Relaxed structures: K2CdGeO4

In K2CdGeO4, every K atom was replaced by Na, Rb, Cs or Tl. Each began in the structure of K2CdGeO4, and the atoms and the lattice relaxed within its symmetry.

K2CdGeO4 (I-4), relaxed in PBEsol (VASP):
{"group": "I-4", "cell": {"a": 5.888, "c": 7.674}, "sites": [["Cd", "2b", 0, 0, 0.5], ["Ge", "2c", 0, 0.5, 0.25], ["K", "2a", 0, 0, 0], ["K", "2d", 0, 0.5, 0.75], ["O", "8g", 0.151, 0.7074, 0.3717]]}

K2CdGeO4 (I-4), relaxed in r2SCAN (VASP):
{"group": "I-4", "cell": {"a": 5.942, "c": 7.554}, "sites": [["Cd", "2b", 0, 0, 0.5], ["Ge", "2c", 0, 0.5, 0.25], ["K", "2a", 0, 0, 0], ["K", "2d", 0, 0.5, 0.75], ["O", "8g", 0.1482, 0.7052, 0.3737]]}

K2CdGeO4 (I-4), relaxed in HSE06 (VASP):
{"group": "I-4", "cell": {"a": 5.856, "c": 7.975}, "sites": [["Cd", "2b", 0, 0, 0.5], ["Ge", "2c", 0, 0.5, 0.25], ["K", "2a", 0, 0, 0], ["K", "2d", 0, 0.5, 0.75], ["O", "8g", 0.146, 0.7081, 0.3682]]}

Na2CdGeO4 (I-4), relaxed in HSE06 (VASP):
{"group": "I-4", "cell": {"a": 5.116, "c": 8.99}, "sites": [["Cd", "2b", 0, 0, 0.5], ["Ge", "2c", 0, 0.5, 0.25], ["Na", "2a", 0, 0, 0], ["Na", "2d", 0, 0.5, 0.75], ["O", "8g", 0.1938, 0.7096, 0.3596]]}

Rb2CdGeO4 (I-4), relaxed in HSE06 (VASP):
{"group": "I-4", "cell": {"a": 6.03, "c": 8.028}, "sites": [["Cd", "2b", 0, 0, 0.5], ["Ge", "2c", 0, 0.5, 0.25], ["O", "8g", 0.1279, 0.7098, 0.3689], ["Rb", "2a", 0, 0, 0], ["Rb", "2d", 0, 0.5, 0.75]]}

Cs2CdGeO4 (I-4), relaxed in r2SCAN (VASP):
{"group": "I-4", "cell": {"a": 6.227, "c": 8.121}, "sites": [["Cd", "2b", 0, 0, 0.5], ["Cs", "2a", 0, 0, 0], ["Cs", "2d", 0, 0.5, 0.75], ["Ge", "2c", 0, 0.5, 0.25], ["O", "8g", 0.1077, 0.7126, 0.3691]]}

Tl2CdGeO4 (I-4), unstable to distortion according to a learned potential, relaxed in HSE06 (VASP) (doubtful: it relaxed to a cell whose proportions differ from the given one's by over 8%):
{"group": "I-4", "cell": {"a": 5.849, "c": 8.419}, "sites": [["Cd", "2b", 0, 0, 0.5], ["Ge", "2c", 0, 0.5, 0.25], ["O", "8g", 0.1371, 0.7108, 0.3654], ["Tl", "2a", 0, 0, 0], ["Tl", "2d", 0, 0.5, 0.75]]}

Tl2CdGeO4 (I-4), held on the lattice of K2CdGeO4, relaxed in PBEsol (VASP):
{"group": "I-4", "cell": {"a": 5.888, "c": 7.674}, "sites": [["Cd", "2b", 0, 0, 0.5], ["Ge", "2c", 0, 0.5, 0.25], ["O", "8g", 0.147, 0.7065, 0.3736], ["Tl", "2a", 0, 0, 0], ["Tl", "2d", 0, 0.5, 0.75]]}

Tl2CdGeO4 (I-4), held on the lattice of K2CdGeO4, relaxed in HSE06 (VASP):
{"group": "I-4", "cell": {"a": 5.856, "c": 7.976}, "sites": [["Cd", "2b", 0, 0, 0.5], ["Ge", "2c", 0, 0.5, 0.25], ["O", "8g", 0.1411, 0.7082, 0.3695], ["Tl", "2a", 0, 0, 0], ["Tl", "2d", 0, 0.5, 0.75]]}
